Ir3CoTi2Al6 (Amm2)

Ir3CoTi2Al6 was built from Ir3CoNi2Al6 (Amm2; itself made from NiAl by substitution) by replacing Ni by Ti.

Method
The geometry is from PBEsol (420 eV cutoff) under symmetry constraints. Values from the machine-learned potential MACE-MPA-0 and r2SCAN follow a separate relaxation.

Computing times, on virtual CPUs of a shared Intel Xeon (Granite Rapids) server
Method | k-points | One run
PBEsol | 6×9×9 | 3 min on 2 CPUs
r2SCAN | 6×9×9 | 3.9 min on 2 CPUs
MACE-MPA-0 | n/a | under 1 s on 1 CPU
One run is the wall time to compute the 12-atom cell from scratch, at fixed geometry with those k-points, plus any analysis of its bands, orbitals and charges, which differs between methods.

The cell's proportions changed by 24% as it relaxed. The density of states is a broadened average over interpolated bands, and can be 20% or more from the value at the Fermi level itself. The properties listed below are for a state with no moment on Co.

Properties
Property | Method and value
Formation energy (eV/atom) | PBEsol gives −0.648, MACE-MPA-0 gives −0.651
Volume per atom (Å³) | PBEsol gives 13.94, MACE-MPA-0 gives 14.28, r2SCAN gives 14.06
Bulk modulus (GPa) | MACE-MPA-0 gives 172
Density of states within 0.4 eV of E_F (states/eV per atom) | PBEsol gives 0.52, r2SCAN gives 0.46

It has no band gap in PBEsol, and the states at the Fermi level are mainly Ti d and Ir d.

Stability
At 0 K, MACE-MPA-0 finds no imaginary vibration at the zone centre.

Structure
The crystal is orthorhombic (Amm2). Its primitive cell in fractional coordinates:
a, b, c = 6.951, 6.365, 6.365 Å; α, β, γ = 36.44°, 90°, 90°
Al 0.7261 0.4974 0.4974
Al 0.7274 0.1697 0.1697
Al 0.722 0.8327 0.8327
Al 0.2739 0.4974 0.4974
Al 0.2726 0.1697 0.1697
Al 0.278 0.8327 0.8327
Co 0.5 0.3313 0.3313
Ti 0 0.0021 0.0021
Ti 0 0.3309 0.3309
Ir 0 0.6668 0.6668
Ir 0.5 0.0001 0.0001
Ir 0.5 0.669 0.669